Relaxed structures: NpN

Films of NpN with (001) faces were cut to different thicknesses. Each has the bulk's composition, and bare surfaces. The in-plane lattice was held at the bulk's, and all atoms relaxed.

NpN (Fm-3m), spin-polarized, relaxed in LDA:
{"group": "Fm-3m", "cell": {"a": 4.758}, "sites": [["N", "4b", 0, 0, 0.5], ["Np", "4a", 0, 0, 0]]}

The (001) surface of NpN (Fm-3m), 4.8 Å film, spin-polarized, relaxed in PBEsol:
4
Lattice="3.391 0 0 0 3.391 0 0 0 15.3978" pbc="T T F"
Np 1.695 1.695 6.448
N 0 0 6.757
N 1.695 1.695 8.641
Np 0 0 8.95

The (001) surface of NpN (Fm-3m), 4.8 Å film, spin-polarized, relaxed in LDA:
4
Lattice="3.3647 0 0 0 3.3647 0 0 0 15.3978" pbc="T T F"
Np 1.682 1.682 6.453
N 0 0 6.771
N 1.682 1.682 8.627
Np 0 0 8.945

The (001) surface of NpN (Fm-3m), 9.6 Å film, spin-polarized, relaxed in PBEsol:
8
Lattice="3.391 0 0 0 3.391 0 0 0 20.1934" pbc="T T F"
Np 1.695 1.695 6.542
N 0 0 6.572
N 1.695 1.695 8.827
Np 0 0 8.938
Np 1.695 1.695 11.256
N 0 0 11.366
N 1.695 1.695 13.621
Np 0 0 13.652

The (001) surface of NpN (Fm-3m), 9.6 Å film, spin-polarized, relaxed in LDA:
8
Lattice="3.3647 0 0 0 3.3647 0 0 0 20.1934" pbc="T T F"
Np 1.682 1.682 6.542
N 0 0 6.631
N 1.682 1.682 8.823
Np 0 0 8.953
Np 1.682 1.682 11.241
N 0 0 11.371
N 1.682 1.682 13.562
Np 0 0 13.651

The (001) surface of NpN (Fm-3m), 14.4 Å film, spin-polarized, relaxed in PBEsol:
12
Lattice="3.391 0 0 0 3.391 0 0 0 24.989" pbc="T T F"
N 0 0 6.551
Np 1.695 1.695 6.551
N 1.695 1.695 8.848
Np 0 0 8.931
N 0 0 11.315
Np 1.695 1.695 11.289
Np 0 0 13.7
N 1.695 1.695 13.674
N 0 0 16.141
Np 1.695 1.695 16.058
Np 0 0 18.438
N 1.695 1.695 18.438

The (001) surface of NpN (Fm-3m), 14.4 Å film, spin-polarized, relaxed in LDA:
12
Lattice="3.3647 0 0 0 3.3647 0 0 0 24.989" pbc="T T F"
N 0 0 6.628
Np 1.682 1.682 6.568
N 1.682 1.682 8.861
Np 0 0 8.964
N 0 0 11.328
Np 1.682 1.682 11.297
Np 0 0 13.692
N 1.682 1.682 13.661
Np 1.682 1.682 16.025
N 0 0 16.128
Np 0 0 18.421
N 1.682 1.682 18.361

The (001) surface of NpN (Fm-3m), 19.2 Å film, spin-polarized, relaxed in PBEsol:
16
Lattice="3.391 0 0 0 3.391 0 0 0 29.7847" pbc="T T F"
N 0 0 6.546
Np 1.695 1.695 6.552
Np 0 0 8.93
N 1.695 1.695 8.85
N 0 0 11.311
Np 1.695 1.695 11.291
Np 0 0 13.695
N 1.695 1.695 13.688
N 0 0 16.096
Np 1.695 1.695 16.089
Np 0 0 18.493
N 1.695 1.695 18.474
N 0 0 20.934
Np 1.695 1.695 20.855
Np 0 0 23.233
N 1.695 1.695 23.238

The (001) surface of NpN (Fm-3m), 19.2 Å film, spin-polarized, relaxed in LDA:
16
Lattice="3.3647 0 0 0 3.3647 0 0 0 29.7847" pbc="T T F"
N 0 0 6.636
Np 1.682 1.682 6.595
N 1.682 1.682 8.889
Np 0 0 8.98
N 0 0 11.341
Np 1.682 1.682 11.317
Np 0 0 13.706
N 1.682 1.682 13.694
N 0 0 16.09
Np 1.682 1.682 16.079
N 1.682 1.682 18.444
Np 0 0 18.468
Np 1.682 1.682 20.804
N 0 0 20.895
N 1.682 1.682 23.149
Np 0 0 23.189
